Relaxed structures: Ca3Ag2

Films of Ca3Ag2 were cut with (100) or (101) faces. Each has the bulk's composition, and bare surfaces. The in-plane lattice was held at the bulk's, and all atoms relaxed.

Ca3Ag2 (P4/mbm), relaxed in r2SCAN:
{"group": "P4/mbm", "cell": {"a": 8.102, "c": 4.389}, "sites": [["Ag", "4g", 0.1256, 0.3744, 0], ["Ca", "2a", 0, 0, 0], ["Ca", "4h", 0.1648, 0.6648, 0.5]]}

Ca3Ag2 (P4/mbm), relaxed in PBEsol:
{"group": "P4/mbm", "cell": {"a": 8.021, "c": 4.301}, "sites": [["Ag", "4g", 0.126, 0.374, 0], ["Ca", "2a", 0, 0, 0], ["Ca", "4h", 0.1647, 0.6647, 0.5]]}

The (100) surface of Ca3Ag2 (P4/mbm), 12.0 Å film, relaxed in r2SCAN:
15
Lattice="8.1012 0 0 0 4.3902 0 0 0 23.6646" pbc="T T F"
Ca 5.053 2.195 6.517
Ag 2.974 0 7.055
Ca 0.005 0 7.606
Ag 5.164 0 8.759
Ca 2.67 2.195 9.262
Ca 6.772 2.195 10.445
Ag 0.978 0 10.795
Ca 4.051 0 11.832
Ag 7.123 0 12.869
Ca 1.329 2.195 13.22
Ca 5.432 2.195 14.402
Ag 2.938 0 14.906
Ca 8.097 0 16.058
Ag 5.127 0 16.609
Ca 3.048 2.195 17.148

The (100) surface of Ca3Ag2 (P4/mbm), 12.0 Å film, relaxed in PBEsol:
15
Lattice="8.0216 0 0 0 4.3009 0 0 0 23.6646" pbc="T T F"
Ca 5.04 2.15 6.572
Ag 2.949 0 7.08
Ca 0.014 0 7.684
Ag 5.121 0 8.798
Ca 2.669 2.15 9.274
Ca 6.713 2.15 10.478
Ag 0.98 0 10.8
Ca 4.011 0 11.832
Ag 7.042 0 12.864
Ca 1.309 2.15 13.187
Ca 5.353 2.15 14.391
Ag 2.901 0 14.867
Ca 8.008 0 15.981
Ag 5.072 0 16.584
Ca 2.981 2.15 17.093

The (101) surface of Ca3Ag2 (P4/mbm), 11.4 Å film, relaxed in r2SCAN:
30
Lattice="8.1012 0 0 0 9.2142 0 0 0 23.724" pbc="T T F"
Ca 5.462 7.167 6.575
Ag 0.975 2.876 6.807
Ca 3.907 3.813 6.882
Ag 6.938 4.531 7.564
Ca 2.621 0.319 7.776
Ca 6.78 1.437 8.38
Ag 3.107 6.402 8.458
Ca 0.088 7.105 8.953
Ag 5.126 8.188 9.408
Ca 1.387 3.755 9.645
Ca 5.383 4.972 10.195
Ag 1.016 0.623 10.426
Ca 4.061 1.547 10.943
Ag 7.108 2.425 11.364
Ca 2.75 7.327 11.535
Ca 6.8 8.51 12.189
Ag 3.058 4.198 12.36
Ca 0.01 5.076 12.781
Ag 5.067 6 13.298
Ca 1.333 1.651 13.529
Ca 5.438 2.867 14.079
Ag 1.075 7.649 14.316
Ca 4.139 8.732 14.771
Ag 7.158 0.22 15.266
Ca 2.729 5.185 15.344
Ca 6.671 6.304 15.948
Ag 2.888 2.092 16.16
Ca 7.958 2.81 16.842
Ag 5.025 3.747 16.917
Ca 1.411 8.67 17.149

The (101) surface of Ca3Ag2 (P4/mbm), 11.4 Å film, relaxed in PBEsol:
30
Lattice="8.0216 0 0 0 9.1018 0 0 0 23.724" pbc="T T F"
Ca 5.413 7.023 6.669
Ag 0.981 2.792 6.889
Ca 3.889 3.711 6.975
Ag 6.887 4.44 7.644
Ca 2.603 0.264 7.848
Ca 6.72 1.39 8.438
Ag 3.063 6.277 8.507
Ca 0.076 7.005 9.008
Ag 5.068 8.066 9.455
Ca 1.364 3.695 9.68
Ca 5.323 4.904 10.232
Ag 1.005 0.602 10.45
Ca 4.019 1.523 10.95
Ag 7.027 2.398 11.373
Ca 2.714 7.231 11.536
Ca 6.724 8.413 12.188
Ag 3.016 4.143 12.351
Ca 0.008 5.019 12.774
Ag 5.016 5.94 13.274
Ca 1.313 1.638 13.492
Ca 5.375 2.847 14.044
Ag 1.057 7.578 14.269
Ca 4.087 8.639 14.716
Ag 7.073 0.265 15.217
Ca 2.709 5.152 15.286
Ca 6.614 6.278 15.876
Ag 2.876 2.102 16.08
Ca 7.9 2.831 16.749
Ag 4.992 3.75 16.835
Ca 1.403 8.621 17.055
